Monoclinic Cd2Al4Se5S3 from first principles

Cd2Al4Se5S3 was built from CdAl2S4 (Fd-3m) by replacing 62.5% of the S by Se in an ordered pattern.

The geometry is from LDA (VASP, 450 eV cutoff) under symmetry constraints. Single-point runs followed with the hybrid HSE06@PBE (GPAW). Values from the machine-learned potential PET-MAD-S 1.6 follow a separate relaxation.

Computing times, on virtual CPUs of a shared server
Method | k-points | One run
LDA (VASP) | 5×5×5 | not given
r2SCAN+D3(BJ) (GPAW) | 5×5×5 | 8.6 min on 8 CPUs
HSE06@PBE (GPAW) | 3×3×3 | 4.2 min on 4 CPUs
PET-MAD-S 1.6 | n/a | under 1 s on 1 CPU
One run is the wall time to compute the 14-atom cell from scratch, at fixed geometry with those k-points, plus any analysis of its bands, orbitals and charges, which differs between methods.

The HSE06@PBE k-mesh misses a band edge, which was reached by a step of 0.14 eV along the LDA bands. The formation energy's elemental references include the S8 molecule.

The crystal is monoclinic (Cm). Its primitive cell in extended XYZ format, in Å:
14
Lattice="-5.2645 0.0167 5.2683 -5.2527 -0.0049 -5.2566 5.2645 -5.2683 -0.0167" pbc="T T T"
Al 1.331 -3.929 1.322
Al -3.909 -1.311 -1.311
Al -1.307 -3.914 -1.324
Al -6.572 -1.308 1.355
Se -3.841 -3.828 -1.411
Se -4.036 -1.19 1.21
Se -3.841 -1.411 -3.828
Se 1.228 -4.058 -1.207
Se -6.423 -1.176 -1.176
S -1.088 -4.144 1.108
S -1.501 -3.752 -3.752
S -1.49 -1.477 -1.477
Cd -2.475 -2.719 2.533
Cd 5.055 -5.238 0.013

Property | Method and value
Band gap (eV) | LDA gives 1.59, HSE06@PBE gives 2.61
Formation energy (eV/atom) | LDA gives −0.894, PET-MAD-S 1.6 gives −1.006
Volume per atom (Å³) | LDA gives 20.80, PET-MAD-S 1.6 gives 21.53
Bulk modulus (GPa) | PET-MAD-S 1.6 gives 78

In LDA the gap is nearly direct; the valence edge is mainly Se p and S p.

At 0 K, PET-MAD-S 1.6 finds no imaginary vibration at the zone centre. Its LDA energy of mixing from CdAl2S4 and CdAl2Se4 in the I41/amd structure is +12 meV/atom.